Relaxed structures from a DFT study of Cr on Ta's site in Ta3N5 (Cmcm)

They can include metastable forms and reference structures, such as a clean host or a free molecule. Learned potentials proposed many of the starting structures, and made any amorphous part.

A periodic cell (CrN50Ta29, charge +1), relaxed in HSE06:
80
Lattice="0 -10.2616 0 0 0 10.2984 -9.6807 -5.1308 0" pbc="T T T"
Ta -7.705 -11.635 0.6
Ta -3.864 -11.631 0.598
Ta -9.679 -6.472 0.648
Ta -5.811 -6.502 0.6
Ta -1.97 -6.505 0.603
N -5.793 -12.248 0.76
N -7.756 -7.115 0.775
N -3.888 -7.119 0.758
N -0.001 -7.09 0.75
N -1.926 -1.982 0.776
N -7.712 -9.78 1.222
N -3.856 -9.788 1.209
N -5.826 -4.658 1.206
N -1.975 -4.65 1.219
N -9.68 -14.902 1.264
Ta -0.009 -8.153 2.507
N -7.731 -12.699 2.55
Ta -7.705 -8.261 2.575
Ta -3.874 -8.269 2.58
N -5.801 -7.589 2.581
N -1.955 -7.565 2.55
Ta -5.828 -3.138 2.577
Ta -1.995 -3.13 2.576
N -3.884 -2.459 2.582
N -0.001 -2.392 2.624
N -7.744 -9.765 3.949
N -3.873 -9.8 3.929
N -5.811 -4.67 3.926
N -1.932 -4.633 3.946
N -9.678 -14.844 4.059
N 0 -7.028 4.26
N -5.837 -12.271 4.404
N -7.734 -7.084 4.387
N -3.846 -7.137 4.404
Ta -9.679 -6.585 4.429
N -1.95 -1.95 4.386
Ta -7.786 -11.64 4.534
Ta -3.906 -11.645 4.541
Ta -5.772 -6.512 4.54
Ta -1.89 -6.507 4.532
Cr -0.006 -9.087 5.663
Ta -7.73 -8.871 5.767
Ta -3.811 -8.903 5.769
Ta -5.871 -3.773 5.768
Ta -1.948 -3.741 5.769
N -7.869 -13.477 5.894
N -5.796 -8.313 5.916
N -1.804 -8.346 5.887
N -9.677 -8.116 5.912
N -3.877 -3.183 5.914
N -3.869 -10.757 6.364
N -7.79 -10.741 6.361
N -5.814 -5.628 6.364
N -1.888 -5.611 6.36
N -0.002 -0.224 6.43
N -5.834 -12.98 7.684
Ta -7.786 -12.288 7.693
Ta -3.883 -12.297 7.711
N -7.739 -7.812 7.735
N -3.838 -7.847 7.687
Ta -5.773 -7.166 7.713
Ta -1.868 -7.155 7.696
N -1.934 -2.681 7.73
N -9.675 -12.906 7.832
Ta -9.668 -7.181 7.854
N -3.87 -10.757 9.074
N -7.728 -10.742 9.078
N -9.675 -5.612 9.097
N -5.803 -5.625 9.075
N -1.943 -5.611 9.077
N -7.737 -13.408 9.546
N -9.678 -8.296 9.52
N -5.794 -8.295 9.52
N -1.938 -8.281 9.543
N -3.882 -3.163 9.519
Ta -7.713 -8.906 9.683
Ta -3.86 -8.9 9.673
Ta -0.001 -8.851 9.672
Ta -5.822 -3.769 9.671
Ta -1.97 -3.776 9.682

A periodic cell (CrN50Ta29, charge +1), relaxed in DD-RSH-CAM:
80
Lattice="0 -10.2616 0 0 0 10.2984 -9.6807 -5.1308 0" pbc="T T T"
Ta -7.702 -11.638 0.603
Ta -3.864 -11.63 0.6
Ta -5.812 -6.505 0.603
Ta -1.973 -6.503 0.605
Ta -9.679 -6.47 0.65
N -5.792 -12.247 0.762
N -7.758 -7.114 0.775
N -3.889 -7.119 0.76
N -0.003 -7.09 0.754
N -1.926 -1.983 0.775
N -7.716 -9.781 1.219
N -3.858 -9.787 1.209
N -5.823 -4.659 1.204
N -1.973 -4.648 1.218
N 0 -9.77 1.269
N -7.731 -12.701 2.55
Ta -0.011 -8.157 2.503
N -1.956 -7.568 2.549
Ta -7.71 -8.262 2.574
Ta -3.875 -8.271 2.581
N -5.803 -7.588 2.583
Ta -5.83 -3.141 2.576
Ta -1.992 -3.132 2.578
N -3.884 -2.458 2.581
N -0.002 -2.391 2.623
N -7.744 -9.766 3.944
N -3.871 -9.801 3.93
N -5.815 -4.67 3.925
N -1.932 -4.636 3.944
N -9.676 -14.845 4.061
N 0 -7.036 4.263
N -5.842 -12.274 4.404
N -7.734 -7.091 4.388
N -3.844 -7.139 4.404
N -1.952 -1.954 4.388
Ta 0.001 -1.454 4.438
Ta -7.79 -11.636 4.536
Ta -3.908 -11.647 4.538
Ta -5.771 -6.513 4.538
Ta -1.886 -6.507 4.536
Cr -9.679 -14.227 5.647
Ta -7.729 -8.877 5.766
Ta -3.805 -8.902 5.772
Ta -5.874 -3.778 5.768
Ta -1.95 -3.744 5.769
N -7.884 -13.482 5.895
N -5.794 -8.314 5.917
N -1.788 -8.348 5.888
N -9.677 -8.119 5.912
N -3.881 -3.187 5.915
N -3.866 -10.756 6.362
N -7.79 -10.744 6.363
N -5.816 -5.63 6.364
N -1.89 -5.611 6.361
N -9.678 -5.358 6.42
N -5.838 -12.979 7.68
Ta -7.786 -12.281 7.702
Ta -3.883 -12.294 7.71
N -7.739 -7.807 7.728
N -3.833 -7.847 7.685
Ta -5.771 -7.164 7.714
Ta -1.867 -7.149 7.703
N -1.934 -2.675 7.724
N -9.674 -12.896 7.847
Ta -9.667 -7.169 7.845
N -3.871 -10.756 9.072
N -7.726 -10.739 9.079
N -9.676 -5.607 9.097
N -5.803 -5.623 9.076
N -1.944 -5.609 9.076
N -9.677 -8.289 9.514
N -5.795 -8.294 9.518
N -1.941 -8.279 9.547
N -3.88 -3.16 9.517
N -7.734 -13.407 9.551
Ta -7.716 -8.903 9.684
Ta -3.863 -8.903 9.673
Ta -0.002 -8.849 9.663
Ta -5.821 -3.768 9.669
Ta -1.966 -3.773 9.682
